Relaxed structures: Sr4AlTaO8

The amount of N in Sr4AlTaO8 was varied, by putting it in place of one O atom (next to 1 Ta) in cells of 28 and 14 atoms. In each cell the atoms and the lattice relaxed.

N substituting for O (next to 1 Ta) in Sr4AlTaO8 (C2/m), 6.25% N, spin-polarized, relaxed in PBE:
28
Lattice="-6.6612 1.9809 0.0379 -0.0002 7.9226 -0.0001 2.23 -3.9613 -7.4898" pbc="T T T"
O 2.215 1.98 -7.489
O -2.517 -1.99 -6.952
O -2.537 1.991 -6.879
Sr -0.081 -2.004 -6.295
Sr -0.074 1.999 -6.283
O 1.655 0.003 -5.636
O -4.939 5.937 -5.59
Sr -3.206 -0.002 -5.238
Sr -3.152 3.968 -5.193
N -0.797 -0.034 -4.383
O -0.77 4 -4.353
O -5.416 -0.008 -3.672
Ta -5.521 1.981 -3.692
O -5.506 3.971 -3.688
Ta -5.516 5.942 -3.697
O -3.594 2.032 -3.077
O -3.613 5.897 -3.075
Sr -1.271 2.01 -2.251
Sr -1.278 5.91 -2.26
O 0.465 -0.008 -1.884
O 0.521 3.969 -1.857
Sr -4.364 3.966 -1.161
Sr -4.369 7.916 -1.156
O -1.936 3.968 -0.558
O -1.946 7.916 -0.533
O -0.017 1.98 -0.011
Al -0.022 3.972 -0.01
Al -0.024 7.911 -0.005

N substituting for O (next to 1 Ta) in Sr4AlTaO8 (C2/m), 12.5% N, spin-polarized, relaxed in PBE:
14
Lattice="0 -3.9721 0 -6.6876 1.986 0.0126 2.2103 0 -7.4824" pbc="T T T"
O -2.595 -1.986 -6.944
Sr -0.12 -1.986 -6.283
O 1.654 0 -5.626
Sr -3.23 0 -5.244
N -0.78 0 -4.398
Ta -5.528 -1.986 -3.7
O -5.421 0 -3.671
O -3.602 -1.986 -3.073
Sr -1.285 -1.986 -2.264
O 0.462 0 -1.876
Sr -4.383 0 -1.177
O -1.958 0 -0.543
O -0.032 -1.986 -0.008
Al -0.045 0 -0.013
